Relaxed structures: W3MoCrN5

In W3MoCrN5, one Mo atom in 4 was replaced by Sn, Ta or Bi. All runs used one cell of 40 atoms, in which the atoms and the lattice relaxed.

W3MoCrN5 (P3m1), relaxed in PBEsol:
{"group": "P3m1", "cell": {"a": 2.821, "c": 13.982}, "sites": [["Cr", "1a", 0, 0, 0.8983], ["Mo", "1a", 0, 0, 0.7091], ["N", "1c", "2/3", "1/3", 0.1926], ["N", "1c", "2/3", "1/3", 0.401], ["N", "1c", "2/3", "1/3", 0.6049], ["N", "1c", "2/3", "1/3", 0.8089], ["N", "1c", "2/3", "1/3", 0.9929], ["W", "1a", 0, 0, 0.0908], ["W", "1a", 0, 0, 0.2974], ["W", "1a", 0, 0, 0.5041]]}

Sn substituting for Mo in W3MoCrN5 (P3m1), 1 in 4, relaxed in PBEsol:
{"group": "P3m1", "cell": {"a": 5.659, "c": 14.138}, "sites": [["Cr", "1a", 0, 0, 0.9048], ["Cr", "3d", 0.5018, 0.0036, 0.9016], ["Mo", "3d", 0.0073, 0.5036, 0.7088], ["N", "1b", "1/3", "2/3", 0.1893], ["N", "1b", "1/3", "2/3", 0.4039], ["N", "1b", "1/3", "2/3", 0.6036], ["N", "1b", "1/3", "2/3", 0.8038], ["N", "1b", "1/3", "2/3", 0.9912], ["N", "3d", 0.3331, 0.1665, 0.9971], ["N", "3d", 0.3346, 0.1673, 0.1934], ["N", "3d", 0.3353, 0.1676, 0.3983], ["N", "3d", 0.3392, 0.1696, 0.593], ["N", "3d", 0.3476, 0.1738, 0.8198], ["Sn", "1a", 0, 0, 0.7135], ["W", "1a", 0, 0, 0.0939], ["W", "1a", 0, 0, 0.2979], ["W", "1a", 0, 0, 0.5], ["W", "3d", 0.0005, 0.5002, 0.0915], ["W", "3d", 0.0016, 0.5008, 0.5001], ["W", "3d", 0.0114, 0.5057, 0.2958]]}

Sn substituting for Mo in W3MoCrN5 (P3m1), 1 in 4, relaxed in r2SCAN:
{"group": "P3m1", "cell": {"a": 5.684, "c": 14.227}, "sites": [["Cr", "1a", 0, 0, 0.9055], ["Cr", "3d", 0.5021, 0.0041, 0.9015], ["Mo", "3d", 0.0093, 0.5046, 0.7089], ["N", "1b", "1/3", "2/3", 0.1867], ["N", "1b", "1/3", "2/3", 0.4055], ["N", "1b", "1/3", "2/3", 0.602], ["N", "1b", "1/3", "2/3", 0.8038], ["N", "1b", "1/3", "2/3", 0.9914], ["N", "3d", 0.3331, 0.1665, 0.9981], ["N", "3d", 0.3348, 0.1674, 0.1931], ["N", "3d", 0.3358, 0.1679, 0.3985], ["N", "3d", 0.3383, 0.1692, 0.5923], ["N", "3d", 0.3456, 0.1728, 0.8203], ["Sn", "1a", 0, 0, 0.7141], ["W", "1a", 0, 0, 0.0943], ["W", "1a", 0, 0, 0.2979], ["W", "1a", 0, 0, 0.4997], ["W", "3d", 0.0002, 0.5001, 0.0912], ["W", "3d", 0.0013, 0.5006, 0.5003], ["W", "3d", 0.0184, 0.5092, 0.2956]]}

Ta substituting for Mo in W3MoCrN5 (P3m1), 1 in 4, relaxed in PBEsol:
{"group": "P3m1", "cell": {"a": 5.652, "c": 13.99}, "sites": [["Cr", "1a", 0, 0, 0.9002], ["Cr", "3d", 0.0028, 0.5014, 0.8989], ["Mo", "3d", 0.0004, 0.5002, 0.7089], ["N", "1b", "1/3", "2/3", 0.192], ["N", "1b", "1/3", "2/3", 0.4027], ["N", "1b", "1/3", "2/3", 0.6049], ["N", "1b", "1/3", "2/3", 0.8088], ["N", "1b", "1/3", "2/3", 0.9922], ["N", "3d", 0.332, 0.166, 0.6047], ["N", "3d", 0.3331, 0.1666, 0.1925], ["N", "3d", 0.3338, 0.1669, 0.8088], ["N", "3d", 0.334, 0.167, 0.9931], ["N", "3d", 0.3345, 0.1673, 0.4007], ["Ta", "1a", 0, 0, 0.7088], ["W", "1a", 0, 0, 0.0909], ["W", "1a", 0, 0, 0.2975], ["W", "1a", 0, 0, 0.5024], ["W", "3d", 0.0004, 0.5002, 0.0909], ["W", "3d", 0.0027, 0.5013, 0.5039], ["W", "3d", 0.0033, 0.5017, 0.2973]]}

Ta substituting for Mo in W3MoCrN5 (P3m1), 1 in 4, relaxed in r2SCAN:
{"group": "P3m1", "cell": {"a": 5.677, "c": 14.074}, "sites": [["Cr", "1a", 0, 0, 0.9], ["Cr", "3d", 0.0043, 0.5022, 0.8985], ["Mo", "3d", 0.0007, 0.5003, 0.7091], ["N", "1b", "1/3", "2/3", 0.1875], ["N", "1b", "1/3", "2/3", 0.408], ["N", "1b", "1/3", "2/3", 0.6045], ["N", "1b", "1/3", "2/3", 0.8087], ["N", "1b", "1/3", "2/3", 0.9917], ["N", "3d", 0.3312, 0.1656, 0.6042], ["N", "3d", 0.3333, "1/6", 0.8089], ["N", "3d", 0.334, 0.167, 0.994], ["N", "3d", 0.3343, 0.1671, 0.1922], ["N", "3d", 0.3354, 0.1677, 0.401], ["Ta", "1a", 0, 0, 0.7091], ["W", "1a", 0, 0, 0.0913], ["W", "1a", 0, 0, 0.2972], ["W", "1a", 0, 0, 0.5018], ["W", "3d", 0.0003, 0.5002, 0.0902], ["W", "3d", 0.0016, 0.5008, 0.5047], ["W", "3d", 0.0183, 0.5091, 0.2973]]}

Bi substituting for Mo in W3MoCrN5 (P3m1), 1 in 4, spin-polarized, relaxed in PBEsol:
{"group": "P3m1", "cell": {"a": 5.644, "c": 15.458}, "sites": [["Bi", "1a", 0, 0, 0.6802], ["Cr", "1a", 0, 0, 0.9171], ["Cr", "3d", 0.5046, 0.0092, 0.9254], ["Mo", "3d", 0.5031, 0.0062, 0.7597], ["N", "1b", "1/3", "2/3", 0.0113], ["N", "1b", "1/3", "2/3", 0.1941], ["N", "1b", "1/3", "2/3", 0.3786], ["N", "1b", "1/3", "2/3", 0.5504], ["N", "1b", "1/3", "2/3", 0.8429], ["N", "3d", 0.328, 0.164, 0.5493], ["N", "3d", 0.3327, 0.1663, 0.1936], ["N", "3d", 0.3354, 0.1677, 0.3774], ["N", "3d", 0.3369, 0.1685, 0.8467], ["N", "3d", 0.3374, 0.1687, 0.0126], ["W", "1a", 0, 0, 0.0973], ["W", "1a", 0, 0, 0.2841], ["W", "1a", 0, 0, 0.4676], ["W", "3d", 0.0001, 0.5, 0.2868], ["W", "3d", 0.0005, 0.5003, 0.4735], ["W", "3d", 0.0012, 0.5006, 0.1007]]}

Bi substituting for Mo in W3MoCrN5 (P3m1), 1 in 4, spin-polarized, relaxed in r2SCAN (doubtful):
{"group": "P3m1", "cell": {"a": 5.731, "c": 15.746}, "sites": [["Bi", "1a", 0, 0, 0.6778], ["Cr", "1a", 0, 0, 0.907], ["Cr", "3d", 0.0103, 0.5052, 0.9197], ["Mo", "3d", 0.5146, 0.0293, 0.759], ["N", "1b", "1/3", "2/3", 0.0211], ["N", "1b", "1/3", "2/3", 0.1956], ["N", "1b", "1/3", "2/3", 0.3749], ["N", "1b", "1/3", "2/3", 0.5433], ["N", "1b", "1/3", "2/3", 0.8469], ["N", "3d", 0.3276, 0.1638, 0.5425], ["N", "3d", 0.3333, 0.1667, 0.0248], ["N", "3d", 0.334, 0.167, 0.1961], ["N", "3d", 0.3359, 0.168, 0.3732], ["N", "3d", 0.3472, 0.1736, 0.8511], ["W", "1a", 0, 0, 0.1043], ["W", "1a", 0, 0, 0.2856], ["W", "1a", 0, 0, 0.4637], ["W", "3d", 0.0011, 0.5006, 0.4695], ["W", "3d", 0.0027, 0.5013, 0.2862], ["W", "3d", 0.5003, 0.0007, 0.1045]]}
